Relaxed structures: CeRu4Sn6

Films of CeRu4Sn6 with (001) faces were cut to different thicknesses. Each has the bulk's composition, and bare surfaces. The in-plane lattice was held at the bulk's, and all atoms relaxed.

CeRu4Sn6 (I-42m), relaxed in r2SCAN (our DFT code):
{"group": "I-42m", "cell": {"a": 6.882, "c": 9.796}, "sites": [["Ce", "2a", 0, 0, 0], ["Ru", "8i", 0.1765, 0.1765, 0.5771], ["Sn", "4c", 0, 0.5, 0], ["Sn", "8i", 0.1741, 0.1741, 0.2956]]}

CeRu4Sn6 (I-42m), relaxed in PBEsol (our DFT code):
{"group": "I-42m", "cell": {"a": 6.837, "c": 9.75}, "sites": [["Ce", "2a", 0, 0, 0], ["Ru", "8i", 0.1748, 0.1748, 0.5765], ["Sn", "4c", 0, 0.5, 0], ["Sn", "8i", 0.1753, 0.1753, 0.2946]]}

CeRu4Sn6 (I-42m), relaxed in N12 (VASP):
{"group": "I-42m", "cell": {"a": 6.828, "c": 9.756}, "sites": [["Ce", "2a", 0, 0, 0], ["Ru", "8i", 0.1722, 0.1722, 0.5766], ["Sn", "4c", 0, 0.5, 0], ["Sn", "8i", 0.1784, 0.1784, 0.2943]]}

CeRu4Sn6 (I-42m), relaxed in HSE06 (our DFT code):
{"group": "I-42m", "cell": {"a": 6.828, "c": 9.76}, "sites": [["Ce", "2a", 0, 0, 0], ["Ru", "8i", 0.1779, 0.1779, 0.5763], ["Sn", "4c", 0, 0.5, 0], ["Sn", "8i", 0.1737, 0.1737, 0.2954]]}

The (001) surface of CeRu4Sn6 (I-42m), 4.9 Å film, relaxed in r2SCAN (our DFT code):
11
Lattice="6.8819 0 0 0 6.8819 0 0 0 17.0046" pbc="T T F"
Sn 1.41 1.41 6.623
Sn 5.472 5.472 6.623
Ru 5.785 1.097 7.708
Ru 1.097 5.785 7.708
Sn 3.441 0 8.502
Sn 0 3.441 8.502
Ce 3.441 3.441 8.502
Ru 1.097 1.097 9.296
Ru 5.785 5.785 9.296
Sn 5.472 1.41 10.381
Sn 1.41 5.472 10.381

The (001) surface of CeRu4Sn6 (I-42m), 4.9 Å film, relaxed in PBEsol (our DFT code):
11
Lattice="6.837 0 0 0 6.837 0 0 0 17.0046" pbc="T T F"
Sn 1.411 1.411 6.62
Sn 5.426 5.426 6.62
Ru 5.751 1.086 7.713
Ru 1.086 5.751 7.713
Sn 3.419 0 8.502
Sn 0 3.419 8.502
Ce 3.419 3.419 8.502
Ru 1.086 1.086 9.292
Ru 5.751 5.751 9.292
Sn 5.426 1.411 10.384
Sn 1.411 5.426 10.384

The (001) surface of CeRu4Sn6 (I-42m), 4.9 Å film, relaxed in N12 (VASP):
11
Lattice="6.8284 0 0 0 6.8284 0 0 0 17.0046" pbc="T T F"
Sn 1.382 1.382 6.595
Sn 5.447 5.447 6.595
Ru 5.724 1.105 7.722
Ru 1.105 5.724 7.722
Sn 3.414 0 8.502
Sn 0 3.414 8.502
Ce 3.414 3.414 8.502
Ru 1.105 1.105 9.283
Ru 5.724 5.724 9.283
Sn 5.447 1.382 10.409
Sn 1.382 5.447 10.409

The (001) surface of CeRu4Sn6 (I-42m), 4.9 Å film, relaxed in HSE06 (our DFT code):
11
Lattice="6.8279 0 0 0 6.8279 0 0 0 17.0046" pbc="T T F"
Sn 1.39 1.39 6.637
Sn 5.438 5.438 6.637
Ru 5.717 1.111 7.708
Ru 1.111 5.717 7.708
Sn 3.414 0 8.502
Sn 0 3.414 8.502
Ce 3.414 3.414 8.502
Ru 1.111 1.111 9.296
Ru 5.717 5.717 9.296
Sn 5.438 1.39 10.368
Sn 1.39 5.438 10.368

The (001) surface of CeRu4Sn6 (I-42m), 9.7 Å film, relaxed in r2SCAN (our DFT code):
22
Lattice="6.8819 0 0 0 6.8819 0 0 0 21.8796" pbc="T T F"
Sn 1.012 1.012 6.547
Sn 5.87 5.87 6.547
Ru 5.197 1.685 7.891
Ce 3.441 3.441 7.946
Ru 1.685 5.197 7.891
Sn 3.441 0 8.596
Sn 0 3.441 8.596
Ru 1.039 1.039 9.249
Ru 5.843 5.843 9.249
Sn 5.616 1.266 10.598
Sn 1.266 5.616 10.598
Sn 2.175 2.175 11.282
Sn 4.707 4.707 11.282
Ru 4.48 2.402 12.631
Ru 2.402 4.48 12.631
Sn 3.441 0 13.283
Sn 0 3.441 13.283
Ce 0 0 13.934
Ru 1.756 1.756 13.988
Ru 5.126 5.126 13.988
Sn 4.453 2.429 15.332
Sn 2.429 4.453 15.332

The (001) surface of CeRu4Sn6 (I-42m), 9.7 Å film, relaxed in PBEsol (our DFT code):
22
Lattice="6.837 0 0 0 6.837 0 0 0 21.8796" pbc="T T F"
Sn 1.018 1.018 6.568
Sn 5.819 5.819 6.568
Ru 5.231 1.606 7.902
Ru 1.606 5.231 7.902
Ce 3.419 3.419 8.019
Sn 3.419 0 8.618
Sn 0 3.419 8.618
Ru 1.034 1.034 9.251
Ru 5.803 5.803 9.251
Sn 5.588 1.249 10.615
Sn 1.249 5.588 10.615
Sn 2.17 2.17 11.265
Sn 4.667 4.667 11.265
Ru 4.453 2.384 12.629
Ru 2.384 4.453 12.629
Sn 3.419 0 13.262
Sn 0 3.419 13.262
Ce 0 0 13.861
Ru 1.812 1.812 13.977
Ru 5.025 5.025 13.977
Sn 4.436 2.401 15.312
Sn 2.401 4.436 15.312

The (001) surface of CeRu4Sn6 (I-42m), 9.7 Å film, relaxed in N12 (VASP):
22
Lattice="6.8284 0 0 0 6.8284 0 0 0 21.8796" pbc="T T F"
Sn 1.047 1.047 6.546
Sn 5.782 5.782 6.546
Ru 5.371 1.457 7.878
Ru 1.457 5.371 7.878
Ce 3.414 3.414 8.257
Sn 3.414 0 8.609
Sn 0 3.414 8.609
Ru 1.057 1.057 9.25
Ru 5.772 5.772 9.25
Sn 5.577 1.251 10.593
Sn 1.251 5.577 10.593
Sn 2.163 2.163 11.286
Sn 4.665 4.665 11.286
Ru 4.471 2.358 12.63
Ru 2.358 4.471 12.63
Sn 3.414 0 13.271
Sn 0 3.414 13.271
Ce 0 0 13.623
Ru 1.957 1.957 14.002
Ru 4.872 4.872 14.002
Sn 4.461 2.368 15.334
Sn 2.368 4.461 15.334

The (001) surface of CeRu4Sn6 (I-42m), 9.7 Å film, relaxed in HSE06 (our DFT code):
22
Lattice="6.8279 0 0 0 6.8279 0 0 0 21.8796" pbc="T T F"
Sn 1.007 1.007 6.535
Sn 5.821 5.821 6.535
Ru 5.072 1.756 7.875
Ce 3.414 3.414 7.911
Ru 1.756 5.072 7.875
Sn 3.414 0 8.638
Sn 0 3.414 8.638
Ru 1.033 1.033 9.238
Ru 5.795 5.795 9.238
Sn 5.583 1.245 10.611
Sn 1.245 5.583 10.611
Sn 2.169 2.169 11.269
Sn 4.659 4.659 11.269
Ru 4.447 2.381 12.642
Ru 2.381 4.447 12.642
Sn 3.414 0 13.241
Sn 0 3.414 13.241
Ce 0 0 13.969
Ru 1.658 1.658 14.005
Ru 5.17 5.17 14.005
Sn 4.421 2.407 15.344
Sn 2.407 4.421 15.344

The (001) surface of CeRu4Sn6 (I-42m), 14.6 Å film, relaxed in r2SCAN (our DFT code):
33
Lattice="6.8819 0 0 0 6.8819 0 0 0 26.7546" pbc="T T F"
Sn 1.019 1.019 6.545
Sn 5.863 5.863 6.545
Ru 5.266 1.616 7.855
Ru 1.616 5.266 7.855
Ce 3.441 3.441 7.964
Sn 3.441 0 8.566
Sn 0 3.441 8.566
Ru 1.075 1.075 9.252
Ru 5.807 5.807 9.252
Sn 5.62 1.262 10.519
Sn 1.262 5.62 10.519
Sn 2.243 2.243 11.304
Sn 4.639 4.639 11.304
Ru 4.622 2.26 12.634
Ru 2.26 4.622 12.634
Ce 0 0 13.377
Sn 3.441 0 13.377
Sn 0 3.441 13.377
Ru 2.26 2.26 14.121
Ru 4.622 4.622 14.121
Sn 4.639 2.243 15.451
Sn 2.243 4.639 15.451
Sn 1.262 1.262 16.236
Sn 5.62 5.62 16.236
Ru 5.807 1.075 17.503
Ru 1.075 5.807 17.503
Sn 3.441 0 18.188
Sn 0 3.441 18.188
Ce 3.441 3.441 18.79
Ru 1.616 1.616 18.899
Ru 5.266 5.266 18.899
Sn 5.863 1.019 20.209
Sn 1.019 5.863 20.209

The (001) surface of CeRu4Sn6 (I-42m), 14.6 Å film, relaxed in PBEsol (our DFT code):
33
Lattice="6.837 0 0 0 6.837 0 0 0 26.7546" pbc="T T F"
Sn 1.026 1.026 6.566
Sn 5.811 5.811 6.566
Ru 5.291 1.546 7.873
Ru 1.546 5.291 7.873
Ce 3.419 3.419 8.043
Sn 3.419 0 8.586
Sn 0 3.419 8.586
Ru 1.068 1.068 9.264
Ru 5.769 5.769 9.264
Sn 5.585 1.252 10.542
Sn 1.252 5.585 10.542
Sn 2.222 2.222 11.304
Sn 4.615 4.615 11.304
Ru 4.584 2.253 12.643
Ru 2.253 4.584 12.643
Ce 0 0 13.377
Sn 3.419 0 13.377
Sn 0 3.419 13.377
Ru 2.253 2.253 14.111
Ru 4.584 4.584 14.111
Sn 4.615 2.222 15.451
Sn 2.222 4.615 15.451
Sn 1.252 1.252 16.213
Sn 5.585 5.585 16.213
Ru 5.769 1.068 17.491
Ru 1.068 5.769 17.491
Sn 3.419 0 18.169
Sn 0 3.419 18.169
Ce 3.419 3.419 18.711
Ru 1.546 1.546 18.881
Ru 5.291 5.291 18.881
Sn 5.811 1.026 20.188
Sn 1.026 5.811 20.188

The (001) surface of CeRu4Sn6 (I-42m), 14.6 Å film, relaxed in N12 (VASP):
33
Lattice="6.8284 0 0 0 6.8284 0 0 0 26.7546" pbc="T T F"
Sn 1.047 1.047 6.538
Sn 5.781 5.781 6.538
Ru 5.384 1.444 7.854
Ru 1.444 5.384 7.854
Ce 3.414 3.414 8.249
Sn 3.414 0 8.587
Sn 0 3.414 8.587
Ru 1.078 1.078 9.256
Ru 5.75 5.75 9.256
Sn 5.573 1.256 10.538
Sn 1.256 5.573 10.538
Sn 2.199 2.199 11.317
Sn 4.63 4.63 11.317
Ru 4.57 2.259 12.643
Ru 2.259 4.57 12.643
Ce 0 0 13.377
Sn 3.414 0 13.377
Sn 0 3.414 13.377
Ru 2.259 2.259 14.112
Ru 4.57 4.57 14.112
Sn 4.63 2.199 15.437
Sn 2.199 4.63 15.437
Sn 1.256 1.256 16.217
Sn 5.573 5.573 16.217
Ru 5.75 1.078 17.499
Ru 1.078 5.75 17.499
Sn 3.414 0 18.167
Sn 0 3.414 18.167
Ce 3.414 3.414 18.506
Ru 1.444 1.444 18.901
Ru 5.384 5.384 18.901
Sn 5.781 1.047 20.217
Sn 1.047 5.781 20.217

The (001) surface of CeRu4Sn6 (I-42m), 14.6 Å film, relaxed in HSE06 (our DFT code):
33
Lattice="6.8279 0 0 0 6.8279 0 0 0 26.7546" pbc="T T F"
Sn 1.011 1.011 6.553
Sn 5.817 5.817 6.553
Ru 5.089 1.739 7.861
Ru 1.739 5.089 7.861
Ce 3.414 3.414 7.952
Sn 3.414 0 8.642
Sn 0 3.414 8.642
Ru 1.059 1.059 9.248
Ru 5.768 5.768 9.248
Sn 5.581 1.247 10.534
Sn 1.247 5.581 10.534
Sn 2.225 2.225 11.31
Sn 4.603 4.603 11.31
Ru 4.595 2.233 12.638
Ru 2.233 4.595 12.638
Ce 0 0 13.377
Sn 3.414 0 13.377
Sn 0 3.414 13.377
Ru 2.233 2.233 14.116
Ru 4.595 4.595 14.116
Sn 4.603 2.225 15.445
Sn 2.225 4.603 15.445
Sn 1.247 1.247 16.221
Sn 5.581 5.581 16.221
Ru 5.768 1.059 17.507
Ru 1.059 5.768 17.507
Sn 3.414 0 18.113
Sn 0 3.414 18.113
Ce 3.414 3.414 18.802
Ru 1.739 1.739 18.894
Ru 5.089 5.089 18.894
Sn 5.817 1.011 20.202
Sn 1.011 5.817 20.202
